Relaxed structures: Ba7BiSb2O2

One point defect at a time was put into Ba7BiSb2O2: Ba vacancy (site 2 of 3); H interstitial. The perfect cell has 24 atoms. Its lattice was held, and the atoms relaxed.

A neutral Ba vacancy (site 2 of 3) in Ba7BiSb2O2 (I4/mmm), 24-atom cell, relaxed in r2SCAN:
23
Lattice="-5.3488 5.3488 0 5.3488 5.3488 0 2.6744 -2.6744 -14.6497" pbc="T T T"
Bi 5.349 0 -14.648
Ba -2.674 2.674 -14.526
O 2.674 2.674 -12.196
O -2.674 2.674 -11.764
Ba 2.68 0.078 -11.645
Ba 0.078 2.68 -11.645
Ba 5.271 2.669 -11.645
Ba 2.669 5.271 -11.645
Sb 0 0 -9.488
Sb 0 5.349 -9.459
Ba -2.674 2.674 -8.823
Ba 0 0 -6.194
Ba 0 5.349 -6.106
Sb -2.674 2.674 -5.286
Sb 2.674 2.674 -5.145
Ba 0.006 2.665 -2.875
Ba 2.684 5.343 -2.875
Ba -2.684 5.355 -2.875
Ba -0.006 8.032 -2.875
O 0 5.349 -2.751
O 0 0 -2.532
Bi -2.674 2.674 -0.006
Ba 0 5.349 -0.033

A neutral Ba vacancy (site 2 of 3) in Ba7BiSb2O2 (I4/mmm), 24-atom cell, relaxed in PBEsol:
23
Lattice="-5.2847 5.2847 0 5.2847 5.2847 0 2.6424 -2.6424 -14.3421" pbc="T T T"
Bi 0 5.285 -14.339
Ba -2.642 2.642 -14.216
O 2.642 2.642 -11.934
O -2.642 2.642 -11.498
Ba 2.648 0.077 -11.401
Ba 0.077 2.648 -11.401
Ba 5.208 2.636 -11.401
Ba 2.636 5.208 -11.401
Sb 0 0 -9.28
Sb 0 5.285 -9.247
Ba -2.642 2.642 -8.64
Ba 0 0 -6.033
Ba 0 5.285 -5.931
Sb -2.642 2.642 -5.166
Sb 2.642 2.642 -5.057
Ba 0.007 2.631 -2.819
Ba -2.654 5.292 -2.819
O 0 5.285 -2.754
Ba 2.654 5.277 -2.819
Ba -0.007 7.939 -2.819
O 0 0 -2.505
Bi -2.642 2.642 0.001
Ba 0 5.285 -0.048

A neutral H interstitial in Ba7BiSb2O2 (I4/mmm), 24-atom cell, relaxed in r2SCAN:
{"group": "C222", "cell": {"a": 7.564, "b": 29.299, "c": 7.564}, "sites": [["Ba", "4g", 0, 0.1532, 0], ["Ba", "4g", 0, 0.3434, 0], ["Ba", "4h", 0, 0.1515, 0.5], ["Ba", "4h", 0, 0.348, 0.5], ["Ba", "4k", 0.25, 0.25, 0.7434], ["Ba", "8l", 0.2224, 0.4566, 0.7784], ["Bi", "4k", 0.25, 0.25, 0.2495], ["H", "2b", 0, 0.5, 0], ["O", "8l", 0.2484, 0.3402, 0.751], ["Sb", "8l", 0.2445, 0.0738, 0.2545]]}

A neutral H interstitial in Ba7BiSb2O2 (I4/mmm), 24-atom cell, relaxed in PBEsol:
{"group": "C222", "cell": {"a": 7.474, "b": 28.684, "c": 7.474}, "sites": [["Ba", "4g", 0, 0.153, 0], ["Ba", "4g", 0, 0.3433, 0], ["Ba", "4h", 0, 0.1512, 0.5], ["Ba", "4h", 0, 0.3482, 0.5], ["Ba", "4k", 0.25, 0.25, 0.743], ["Ba", "8l", 0.2226, 0.4559, 0.7783], ["Bi", "4k", 0.25, 0.25, 0.2498], ["H", "2b", 0, 0.5, 0], ["O", "8l", 0.2487, 0.3412, 0.7508], ["Sb", "8l", 0.2455, 0.0736, 0.2534]]}
